Relaxed structures: Hg7STe6

One point defect at a time was put into Hg7STe6: Hg-on-Te antisite (site 3 of 3); Hg vacancy (site 1 of 4). The perfect cell has 28 atoms. Its lattice was held, and the atoms relaxed.

Hg7STe6 (I-4m2), relaxed in HSE06 (our DFT code):
{"group": "I-4m2", "cell": {"a": 4.586, "c": 45.125}, "sites": [["Hg", "2b", 0, 0, 0.5], ["Hg", "4e", 0, 0, 0.0739], ["Hg", "4e", 0, 0, 0.2209], ["Hg", "4e", 0, 0, 0.3523], ["S", "2d", 0, 0.5, 0.75], ["Te", "4f", 0, 0.5, 0.0369], ["Te", "4f", 0, 0.5, 0.1844], ["Te", "4f", 0, 0.5, 0.6108]]}

Hg7STe6 (I-4m2), relaxed in HISS (our DFT code):
{"group": "I-4m2", "cell": {"a": 4.555, "c": 44.702}, "sites": [["Hg", "2b", 0, 0, 0.5], ["Hg", "4e", 0, 0, 0.0738], ["Hg", "4e", 0, 0, 0.2208], ["Hg", "4e", 0, 0, 0.3523], ["S", "2d", 0, 0.5, 0.75], ["Te", "4f", 0, 0.5, 0.0369], ["Te", "4f", 0, 0.5, 0.1844], ["Te", "4f", 0, 0.5, 0.6108]]}

Hg7STe6 (I-4m2), relaxed in LDA (CP2K):
{"group": "I-4m2", "cell": {"a": 4.539, "c": 44.19}, "sites": [["Hg", "2b", 0, 0, 0.5], ["Hg", "4e", 0, 0, 0.074], ["Hg", "4e", 0, 0, 0.2215], ["Hg", "4e", 0, 0, 0.3519], ["S", "2d", 0, 0.5, 0.75], ["Te", "4f", 0, 0.5, 0.037], ["Te", "4f", 0, 0.5, 0.1849], ["Te", "4f", 0, 0.5, 0.611]]}

A neutral Hg-on-Te antisite (site 3 of 3) in Hg7STe6 (I-4m2), 28-atom cell, spin-polarized, relaxed in r2SCAN (our DFT code):
28
Lattice="-4.6077 4.6077 0 -4.6077 -4.6077 0 2.3038 2.3038 22.4531" pbc="T T T"
Te -4.608 -2.304 1.659
Hg -4.608 2.304 1.664
Hg -4.633 -0.026 3.337
Hg 0.025 0.026 3.337
Te -6.912 0 5.025
Te -2.304 0 4.973
Hg -2.34 -2.277 6.681
Hg -2.268 2.277 6.681
Te -4.608 -2.304 8.343
Te -4.608 2.304 8.295
Hg -4.644 0.031 9.958
Hg -4.571 4.577 9.958
S -2.304 0 11.198
S -2.304 4.608 11.268
Hg -2.315 -2.266 12.517
Hg -2.293 2.266 12.517
Te -4.608 2.304 14.137
Te 0 2.304 14.158
Hg -4.655 0.011 15.786
Hg -4.56 4.597 15.786
Te -2.304 0 17.411
Te -2.304 4.608 17.484
Hg -2.325 -2.255 19.095
Hg -2.282 2.255 19.095
Te -4.608 2.304 20.755
Te 0 2.304 20.798
Hg -4.588 0.022 22.439
Hg -4.628 4.586 22.439

A neutral Hg-on-Te antisite (site 3 of 3) in Hg7STe6 (I-4m2), 28-atom cell, spin-polarized, relaxed in PBEsol (our DFT code):
28
Lattice="-4.5654 4.5654 0 -4.5654 -4.5654 0 2.2827 2.2827 22.2268" pbc="T T T"
Te -4.565 -2.283 1.641
Hg -4.565 2.283 1.645
Hg -4.57 -0.03 3.3
Hg 0.005 0.03 3.3
Te -6.848 0 4.943
Te -2.283 0 4.933
Hg -2.319 -2.278 6.598
Hg -2.246 2.278 6.598
Te -4.565 -2.283 8.25
Te -4.565 2.283 8.196
Hg -4.577 0.03 9.851
Hg -4.553 4.535 9.851
S -2.283 0 11.105
S -2.283 4.565 11.131
Hg -2.29 -2.269 12.392
Hg -2.276 2.269 12.392
Te -4.565 2.283 14.007
Te 0 2.283 14.02
Hg -4.602 0.006 15.638
Hg -4.529 4.56 15.638
Te -2.283 0 17.249
Te -2.283 4.565 17.312
Hg -2.287 -2.241 18.916
Hg -2.278 2.241 18.916
Te -4.565 2.283 20.572
Te 0 2.283 20.581
Hg -4.541 0.004 22.214
Hg -0.025 -0.004 22.214

A neutral Hg-on-Te antisite (site 3 of 3) in Hg7STe6 (I-4m2), 28-atom cell, spin-polarized, relaxed in LDA (CP2K) (doubtful):
28
Lattice="-4.5387 4.5387 0 -4.5387 -4.5387 0 2.2693 2.2693 22.0949" pbc="T T T"
Hg -6.812 -2.108 0.032
Hg -6.804 2.108 0.032
Te -4.539 -2.269 1.634
Hg -4.539 2.269 1.642
Hg -4.713 -0.004 3.241
Hg -4.364 4.542 3.241
Te -2.269 0 4.727
Te -6.808 0 5.053
Hg -2.32 -2.123 6.534
Hg -2.219 2.123 6.534
Te -4.539 2.269 8.119
Te -4.539 -2.269 8.203
Hg -4.66 0.043 9.788
Hg -4.418 4.496 9.788
S -2.269 0 10.926
S -2.269 4.539 11.163
Hg -2.307 -2.154 12.303
Hg -2.232 2.154 12.303
Te -4.539 2.269 13.883
Te 0 2.269 13.969
Hg -4.61 0.046 15.551
Hg -4.468 4.493 15.551
Te -2.269 0 17.131
Te -2.269 4.539 17.261
Hg -2.399 -2.197 18.833
Hg -2.14 2.197 18.833
Te -4.539 2.269 20.329
Te 0 2.269 20.627

A neutral Hg vacancy (site 1 of 4) in Hg7STe6 (I-4m2), 28-atom cell, spin-polarized, relaxed in r2SCAN (our DFT code):
27
Lattice="-4.6077 4.6077 0 -4.6077 -4.6077 0 2.3038 2.3038 22.4531" pbc="T T T"
Te -4.608 -2.334 1.48
Te -4.608 2.334 1.48
Hg -4.608 0 3.114
Hg 0 0 3.223
Te -6.89 -0.001 4.889
Te -2.326 0.001 4.889
Hg -2.304 -2.304 6.594
Hg -2.304 2.304 6.597
Te -4.607 -2.308 8.287
Te -4.609 2.308 8.287
Hg -4.608 0 9.975
Hg 0 0 9.992
S -2.305 0.009 11.308
S -2.302 4.599 11.308
Hg -2.304 -2.304 12.613
Hg -2.304 2.304 12.74
Te -4.64 2.304 14.344
Te 0.032 2.304 14.344
Hg -4.608 0 16.094
Hg 0 0 16.094
Te -2.304 0.187 17.723
Te -2.304 4.421 17.723
Hg -2.304 -2.304 19.135
Te -4.418 2.304 20.548
Te -0.19 2.304 20.548
Hg -4.608 0 22.169
Hg 0 0 22.168

A neutral Hg vacancy (site 1 of 4) in Hg7STe6 (I-4m2), 28-atom cell, spin-polarized, relaxed in PBEsol (our DFT code):
27
Lattice="-4.5654 4.5654 0 -4.5654 -4.5654 0 2.2827 2.2827 22.2268" pbc="T T T"
Te -4.565 -2.316 1.427
Te -4.566 2.316 1.427
Hg -4.565 0 3.058
Hg 0 0 3.167
Te -6.825 -0.001 4.82
Te -2.306 0.001 4.82
Hg -2.283 -2.283 6.515
Hg -2.283 2.283 6.519
Te -4.564 -2.286 8.198
Te -4.567 2.286 8.198
Hg -4.565 0 9.883
Hg 0 0 9.893
S -2.284 0.01 11.213
S -2.282 4.555 11.213
Hg -2.283 -2.283 12.515
Hg -2.283 2.283 12.627
Te -4.598 2.283 14.242
Te 0.033 2.282 14.242
Hg -4.565 0 15.968
Hg 0 0 15.969
Te -2.283 0.236 17.608
Te -2.283 4.33 17.608
Hg -2.283 -2.283 18.939
Te -4.328 2.283 20.282
Te -0.237 2.283 20.282
Hg -4.565 0 21.914
Hg 0 0 21.913

A neutral Hg vacancy (site 1 of 4) in Hg7STe6 (I-4m2), 28-atom cell, spin-polarized, relaxed in LDA (CP2K):
27
Lattice="-4.5387 4.5387 0 -4.5387 -4.5387 0 2.2693 2.2693 22.0949" pbc="T T T"
Te -4.538 -2.308 1.419
Te -4.539 2.308 1.419
Hg -4.539 0 3.036
Hg 0 0 3.158
Te -6.781 -0.001 4.797
Te -2.297 0.001 4.797
Hg -2.269 -2.269 6.484
Hg -2.269 2.269 6.489
Te -4.537 -2.274 8.161
Te -4.541 2.274 8.161
Hg -4.539 0 9.838
Hg 0 0 9.85
S -2.271 0.012 11.148
S -2.268 4.527 11.148
Hg -2.269 -2.269 12.427
Hg -2.269 2.269 12.54
Te -4.574 2.27 14.148
Te 0.035 2.269 14.148
Hg -4.539 0 15.863
Hg 0 0 15.864
Te -2.27 0.241 17.498
Te -2.269 4.297 17.498
Hg -2.269 -2.269 18.824
Te -4.295 2.269 20.156
Te -0.243 2.269 20.156
Hg -4.539 0 21.784
Hg 0 0 21.784
